Relaxed structures: Hf3Pt

In Hf3Pt, every Hf atom was replaced by Cr, Nb or Mo. Each began in the structure of Hf3Pt, and the atoms and the lattice relaxed within its symmetry.

Hf3Pt (Pm-3n), relaxed in LDA (VASP):
{"group": "Pm-3n", "cell": {"a": 5.285}, "sites": [["Hf", "6c", 0, 0.5, 0.25], ["Pt", "2a", 0, 0, 0]]}

Hf3Pt (Pm-3n), relaxed in optPBE-vdW (VASP):
{"group": "Pm-3n", "cell": {"a": 5.411}, "sites": [["Hf", "6c", 0, 0.5, 0.25], ["Pt", "2a", 0, 0, 0]]}

Hf3Pt (Pm-3n), relaxed in r2SCAN+rVV10 (our DFT code):
{"group": "Pm-3n", "cell": {"a": 5.356}, "sites": [["Hf", "6c", 0, 0.5, 0.25], ["Pt", "2a", 0, 0, 0]]}

Hf3Pt (Pm-3n), relaxed in HISS (our DFT code):
{"group": "Pm-3n", "cell": {"a": 5.388}, "sites": [["Hf", "6c", 0, 0.5, 0.25], ["Pt", "2a", 0, 0, 0]]}

Cr3Pt (Pm-3n), relaxed in LDA (VASP):
{"group": "Pm-3n", "cell": {"a": 4.582}, "sites": [["Cr", "6c", 0, 0.5, 0.25], ["Pt", "2a", 0, 0, 0]]}

Cr3Pt (Pm-3n), relaxed in optPBE-vdW (VASP):
{"group": "Pm-3n", "cell": {"a": 4.678}, "sites": [["Cr", "6c", 0, 0.5, 0.25], ["Pt", "2a", 0, 0, 0]]}

Nb3Pt (Pm-3n), relaxed in LDA (VASP):
{"group": "Pm-3n", "cell": {"a": 5.102}, "sites": [["Nb", "6c", 0, 0.5, 0.25], ["Pt", "2a", 0, 0, 0]]}

Nb3Pt (Pm-3n), relaxed in optPBE-vdW (VASP):
{"group": "Pm-3n", "cell": {"a": 5.198}, "sites": [["Nb", "6c", 0, 0.5, 0.25], ["Pt", "2a", 0, 0, 0]]}

Nb3Pt (Pm-3n), relaxed in r2SCAN+rVV10 (our DFT code):
{"group": "Pm-3n", "cell": {"a": 5.157}, "sites": [["Nb", "6c", 0, 0.5, 0.25], ["Pt", "2a", 0, 0, 0]]}

Nb3Pt (Pm-3n), relaxed in HISS (our DFT code):
{"group": "Pm-3n", "cell": {"a": 5.148}, "sites": [["Nb", "6c", 0, 0.5, 0.25], ["Pt", "2a", 0, 0, 0]]}

Mo3Pt (Pm-3n), relaxed in optPBE-vdW (VASP):
{"group": "Pm-3n", "cell": {"a": 5.025}, "sites": [["Mo", "6c", 0, 0.5, 0.25], ["Pt", "2a", 0, 0, 0]]}

Mo3Pt (Pm-3n), relaxed in r2SCAN+rVV10 (our DFT code):
{"group": "Pm-3n", "cell": {"a": 4.971}, "sites": [["Mo", "6c", 0, 0.5, 0.25], ["Pt", "2a", 0, 0, 0]]}

Mo3Pt (Pm-3n), relaxed in HISS (our DFT code):
{"group": "Pm-3n", "cell": {"a": 4.944}, "sites": [["Mo", "6c", 0, 0.5, 0.25], ["Pt", "2a", 0, 0, 0]]}

Nb3Pt (Pm-3n), held on the lattice of Hf3Pt, relaxed in r2SCAN (our DFT code):
{"group": "Pm-3n", "cell": {"a": 5.379}, "sites": [["Nb", "6c", 0, 0.5, 0.25], ["Pt", "2a", 0, 0, 0]]}

Nb3Pt (Pm-3n), held on the lattice of Hf3Pt, relaxed in PBEsol (our DFT code):
{"group": "Pm-3n", "cell": {"a": 5.336}, "sites": [["Nb", "6c", 0, 0.5, 0.25], ["Pt", "2a", 0, 0, 0]]}

Nb3Pt (Pm-3n), held on the lattice of Hf3Pt, relaxed in LDA (VASP):
{"group": "Pm-3n", "cell": {"a": 5.286}, "sites": [["Nb", "6c", 0, 0.5, 0.25], ["Pt", "2a", 0, 0, 0]]}

Nb3Pt (Pm-3n), held on the lattice of Hf3Pt, relaxed in optPBE-vdW (VASP):
{"group": "Pm-3n", "cell": {"a": 5.411}, "sites": [["Nb", "6c", 0, 0.5, 0.25], ["Pt", "2a", 0, 0, 0]]}

Nb3Pt (Pm-3n), held on the lattice of Hf3Pt, relaxed in r2SCAN+rVV10 (our DFT code):
{"group": "Pm-3n", "cell": {"a": 5.356}, "sites": [["Nb", "6c", 0, 0.5, 0.25], ["Pt", "2a", 0, 0, 0]]}

Nb3Pt (Pm-3n), held on the lattice of Hf3Pt, relaxed in HSE06 (our DFT code):
{"group": "Pm-3n", "cell": {"a": 5.395}, "sites": [["Nb", "6c", 0, 0.5, 0.25], ["Pt", "2a", 0, 0, 0]]}

Nb3Pt (Pm-3n), held on the lattice of Hf3Pt, relaxed in HISS (our DFT code):
{"group": "Pm-3n", "cell": {"a": 5.388}, "sites": [["Nb", "6c", 0, 0.5, 0.25], ["Pt", "2a", 0, 0, 0]]}
